Relaxed structures: TiC

In TiC, every C atom was replaced by B, N or Si. Each began in the structure of TiC, and the atoms and the lattice relaxed within its symmetry.

TiB (Fm-3m), relaxed in PBE (VASP):
{"group": "Fm-3m", "cell": {"a": 4.531}, "sites": [["B", "4b", 0, 0, 0.5], ["Ti", "4a", 0, 0, 0]]}
